Computed properties of In2NiAu3Sn3 (P3m1)

In2NiAu3Sn3 was modelled from In2CuAu3Sn3 (P3m1; itself made from AuIn2 by substitution) by replacing Cu by Ni.

Method
The geometry is from r2SCAN (our DFT code, 500 eV cutoff) under symmetry constraints. Single-point runs followed with the hybrid HSE06 (our DFT code). Values from PBEsol (our DFT code) and the machine-learned potential PET-OMat-S follow a separate relaxation.

Computing times, on virtual CPUs of a shared AMD EPYC server
Method | k-points | One run
r2SCAN (our DFT code) | 7×7×3 | 62 s on 1 CPU
r2SCAN (VASP) | 7×7×3 | not given
PBEsol (our DFT code) | 7×7×3 | 38 s on 1 CPU
r2SCAN+rVV10 (our DFT code) | 7×7×3 | 40 s on 1 CPU
HSE06 (our DFT code) | 7×7×3 | 77 s on 6 CPUs
PET-OMat-S | n/a | under 1 s on 1 CPU
One run is the wall time to compute the 9-atom cell from scratch, at fixed geometry with those k-points, plus any analysis of its bands, orbitals and charges, which differs between methods.

A machine-learned potential finds that this structure, once disturbed, distorts and gains at least 21 meV per atom. The properties listed below are for a state with no moment on Ni. HSE06 tends to make a metal's bands too wide and its moments too large, so a GGA is often nearer to measurement. The density of states is a broadened average over interpolated bands, and can be 20% or more from the value at the Fermi level itself.

Properties
Method | Formation energy (eV/atom) | Volume per atom (Å³) | Density of states at E_F (states/eV per atom) | Highest phonon at Γ (cm⁻¹)
r2SCAN | −0.070 | 22.66 | 0.44 | n/a
HSE06 | n/a | n/a | 0.35 | n/a
PBEsol | −0.102 | 22.28 | 0.45 | 179
PET-OMat-S | −0.093 | 23.48 | n/a | 167

It has no band gap in r2SCAN. It has none in HSE06 either.

Stability
At 0 K, PBEsol finds a vibration that is very soft or unstable.

Structure
The crystal is trigonal (P3m1). Its primitive cell in extended XYZ format, in Å:
9
Lattice="4.5641 0 0 -2.282 3.9526 0 0 0 11.3025" pbc="T T T"
Ni 2.282 1.318 4.69
In 0 0 8.433
In 0 2.635 0.999
Sn 2.282 1.318 10.315
Sn 0 2.635 6.383
Sn 0 0 3.182
Au 0 0 0.067
Au 2.282 1.318 7.39
Au 0 2.635 3.751